Relaxed structures: Y2IrSi

A uniaxial stress strained Y2IrSi along [001]. Positive strain is tensile. Indices refer to the conventional cell of the ordered crystal (Amm2). The atoms and the rest of the lattice relaxed, so that the only stress is the imposed one.

Y2IrSi (Amm2), relaxed in r2SCAN+SOC:
{"group": "Amm2", "cell": {"a": 3.926, "b": 4.212, "c": 10.64}, "sites": [["Ir", "2a", 0, 0, 0.2828], ["Si", "2b", 0.5, 0, 0.4218], ["Y", "2a", 0, 0, 0.0003], ["Y", "2b", 0.5, 0, 0.7178]]}

Y2IrSi (Amm2), -2% uniaxial strain along [001], relaxed in r2SCAN:
{"group": "Amm2", "cell": {"a": 3.995, "b": 4.203, "c": 10.428}, "sites": [["Ir", "2a", 0, 0, 0.2839], ["Si", "2b", 0.5, 0, 0.4224], ["Y", "2a", 0, 0, 0.9999], ["Y", "2b", 0.5, 0, 0.7165]]}

Y2IrSi (Amm2), -2% uniaxial strain along [001], relaxed in PBEsol:
{"group": "Amm2", "cell": {"a": 3.99, "b": 4.133, "c": 10.28}, "sites": [["Ir", "2a", 0, 0, 0.2835], ["Si", "2b", 0.5, 0, 0.4237], ["Y", "2a", 0, 0, 0.9998], ["Y", "2b", 0.5, 0, 0.7158]]}

Y2IrSi (Amm2), -2% uniaxial strain along [001], relaxed in r2SCAN+SOC:
{"group": "Amm2", "cell": {"a": 3.981, "b": 4.218, "c": 10.427}, "sites": [["Ir", "2a", 0, 0, 0.2841], ["Si", "2b", 0.5, 0, 0.422], ["Y", "2a", 0, 0, 0], ["Y", "2b", 0.5, 0, 0.7167]]}

Y2IrSi (Amm2), -2% uniaxial strain along [001], relaxed in HSE06:
{"group": "Amm2", "cell": {"a": 3.885, "b": 4.263, "c": 10.545}, "sites": [["Ir", "2a", 0, 0, 0.2821], ["Si", "2b", 0.5, 0, 0.4219], ["Y", "2a", 0, 0, 0.001], ["Y", "2b", 0.5, 0, 0.7176]]}

Y2IrSi (Amm2), -2% uniaxial strain along [001], relaxed in HISS:
{"group": "Amm2", "cell": {"a": 3.86, "b": 4.281, "c": 10.572}, "sites": [["Ir", "2a", 0, 0, 0.2824], ["Si", "2b", 0.5, 0, 0.4211], ["Y", "2a", 0, 0, 0.0013], ["Y", "2b", 0.5, 0, 0.7179]]}

Y2IrSi (Amm2), -1% uniaxial strain along [001], relaxed in r2SCAN:
{"group": "Amm2", "cell": {"a": 3.964, "b": 4.201, "c": 10.534}, "sites": [["Ir", "2a", 0, 0, 0.2832], ["Si", "2b", 0.5, 0, 0.4224], ["Y", "2a", 0, 0, 0], ["Y", "2b", 0.5, 0, 0.7171]]}

Y2IrSi (Amm2), -1% uniaxial strain along [001], relaxed in PBEsol:
{"group": "Amm2", "cell": {"a": 3.962, "b": 4.128, "c": 10.384}, "sites": [["Ir", "2a", 0, 0, 0.2829], ["Si", "2b", 0.5, 0, 0.4238], ["Y", "2a", 0, 0, 0.9999], ["Y", "2b", 0.5, 0, 0.7162]]}

Y2IrSi (Amm2), -1% uniaxial strain along [001], relaxed in r2SCAN+SOC:
{"group": "Amm2", "cell": {"a": 3.953, "b": 4.214, "c": 10.534}, "sites": [["Ir", "2a", 0, 0, 0.2834], ["Si", "2b", 0.5, 0, 0.422], ["Y", "2a", 0, 0, 0.0001], ["Y", "2b", 0.5, 0, 0.7172]]}

Y2IrSi (Amm2), -1% uniaxial strain along [001], relaxed in HSE06:
{"group": "Amm2", "cell": {"a": 3.867, "b": 4.252, "c": 10.653}, "sites": [["Ir", "2a", 0, 0, 0.2817], ["Si", "2b", 0.5, 0, 0.4216], ["Y", "2a", 0, 0, 0.0012], ["Y", "2b", 0.5, 0, 0.7182]]}

Y2IrSi (Amm2), -1% uniaxial strain along [001], relaxed in HISS:
{"group": "Amm2", "cell": {"a": 3.844, "b": 4.267, "c": 10.68}, "sites": [["Ir", "2a", 0, 0, 0.282], ["Si", "2b", 0.5, 0, 0.4207], ["Y", "2a", 0, 0, 0.0015], ["Y", "2b", 0.5, 0, 0.7185]]}

Y2IrSi (Amm2), +1% uniaxial strain along [001], relaxed in r2SCAN:
{"group": "Amm2", "cell": {"a": 3.908, "b": 4.201, "c": 10.747}, "sites": [["Ir", "2a", 0, 0, 0.282], ["Si", "2b", 0.5, 0, 0.4219], ["Y", "2a", 0, 0, 0.0004], ["Y", "2b", 0.5, 0, 0.7184]]}

Y2IrSi (Amm2), +1% uniaxial strain along [001], relaxed in PBEsol:
{"group": "Amm2", "cell": {"a": 3.908, "b": 4.125, "c": 10.594}, "sites": [["Ir", "2a", 0, 0, 0.2817], ["Si", "2b", 0.5, 0, 0.4234], ["Y", "2a", 0, 0, 0.0003], ["Y", "2b", 0.5, 0, 0.7173]]}

Y2IrSi (Amm2), +1% uniaxial strain along [001], relaxed in r2SCAN+SOC:
{"group": "Amm2", "cell": {"a": 3.901, "b": 4.211, "c": 10.746}, "sites": [["Ir", "2a", 0, 0, 0.2823], ["Si", "2b", 0.5, 0, 0.4214], ["Y", "2a", 0, 0, 0.0005], ["Y", "2b", 0.5, 0, 0.7185]]}

Y2IrSi (Amm2), +1% uniaxial strain along [001], relaxed in HSE06:
{"group": "Amm2", "cell": {"a": 3.832, "b": 4.234, "c": 10.868}, "sites": [["Ir", "2a", 0, 0, 0.2811], ["Si", "2b", 0.5, 0, 0.4206], ["Y", "2a", 0, 0, 0.0014], ["Y", "2b", 0.5, 0, 0.7195]]}

Y2IrSi (Amm2), +1% uniaxial strain along [001], relaxed in HISS:
{"group": "Amm2", "cell": {"a": 3.811, "b": 4.249, "c": 10.896}, "sites": [["Ir", "2a", 0, 0, 0.2814], ["Si", "2b", 0.5, 0, 0.4198], ["Y", "2a", 0, 0, 0.0017], ["Y", "2b", 0.5, 0, 0.7198]]}

Y2IrSi (Amm2), +2% uniaxial strain along [001], relaxed in r2SCAN:
{"group": "Amm2", "cell": {"a": 3.878, "b": 4.207, "c": 10.853}, "sites": [["Ir", "2a", 0, 0, 0.2814], ["Si", "2b", 0.5, 0, 0.4213], ["Y", "2a", 0, 0, 0.0008], ["Y", "2b", 0.5, 0, 0.7192]]}

Y2IrSi (Amm2), +2% uniaxial strain along [001], relaxed in PBEsol:
{"group": "Amm2", "cell": {"a": 3.876, "b": 4.131, "c": 10.699}, "sites": [["Ir", "2a", 0, 0, 0.2811], ["Si", "2b", 0.5, 0, 0.4229], ["Y", "2a", 0, 0, 0.0007], ["Y", "2b", 0.5, 0, 0.718]]}

Y2IrSi (Amm2), +2% uniaxial strain along [001], relaxed in r2SCAN+SOC:
{"group": "Amm2", "cell": {"a": 3.878, "b": 4.209, "c": 10.853}, "sites": [["Ir", "2a", 0, 0, 0.2819], ["Si", "2b", 0.5, 0, 0.4209], ["Y", "2a", 0, 0, 0.0007], ["Y", "2b", 0.5, 0, 0.7192]]}

Y2IrSi (Amm2), +2% uniaxial strain along [001], relaxed in HSE06:
{"group": "Amm2", "cell": {"a": 3.816, "b": 4.226, "c": 10.976}, "sites": [["Ir", "2a", 0, 0, 0.2809], ["Si", "2b", 0.5, 0, 0.42], ["Y", "2a", 0, 0, 0.0015], ["Y", "2b", 0.5, 0, 0.7202]]}

Y2IrSi (Amm2), +2% uniaxial strain along [001], relaxed in HISS:
{"group": "Amm2", "cell": {"a": 3.797, "b": 4.239, "c": 11.004}, "sites": [["Ir", "2a", 0, 0, 0.2813], ["Si", "2b", 0.5, 0, 0.4192], ["Y", "2a", 0, 0, 0.0018], ["Y", "2b", 0.5, 0, 0.7205]]}

Y2IrSi (Amm2), +2% uniaxial strain along [001], other dimensions held, relaxed in r2SCAN:
{"group": "Amm2", "cell": {"a": 3.935, "b": 4.201, "c": 10.853}, "sites": [["Ir", "2a", 0, 0, 0.2826], ["Si", "2b", 0.5, 0, 0.421], ["Y", "2a", 0, 0, 0], ["Y", "2b", 0.5, 0, 0.7191]]}

Y2IrSi (Amm2), +2% uniaxial strain along [001], other dimensions held, relaxed in PBEsol:
{"group": "Amm2", "cell": {"a": 3.935, "b": 4.126, "c": 10.699}, "sites": [["Ir", "2a", 0, 0, 0.2824], ["Si", "2b", 0.5, 0, 0.4226], ["Y", "2a", 0, 0, 0.9999], ["Y", "2b", 0.5, 0, 0.7179]]}

Y2IrSi (Amm2), +2% uniaxial strain along [001], other dimensions held, relaxed in r2SCAN+SOC:
{"group": "Amm2", "cell": {"a": 3.926, "b": 4.212, "c": 10.853}, "sites": [["Ir", "2a", 0, 0, 0.2829], ["Si", "2b", 0.5, 0, 0.4206], ["Y", "2a", 0, 0, 0.0001], ["Y", "2b", 0.5, 0, 0.7191]]}

Y2IrSi (Amm2), +2% uniaxial strain along [001], other dimensions held, relaxed in HSE06:
{"group": "Amm2", "cell": {"a": 3.847, "b": 4.245, "c": 10.976}, "sites": [["Ir", "2a", 0, 0, 0.2815], ["Si", "2b", 0.5, 0, 0.4196], ["Y", "2a", 0, 0, 0.0013], ["Y", "2b", 0.5, 0, 0.7203]]}

Y2IrSi (Amm2), +2% uniaxial strain along [001], other dimensions held, relaxed in HISS:
{"group": "Amm2", "cell": {"a": 3.826, "b": 4.26, "c": 11.004}, "sites": [["Ir", "2a", 0, 0, 0.2818], ["Si", "2b", 0.5, 0, 0.4187], ["Y", "2a", 0, 0, 0.0016], ["Y", "2b", 0.5, 0, 0.7206]]}
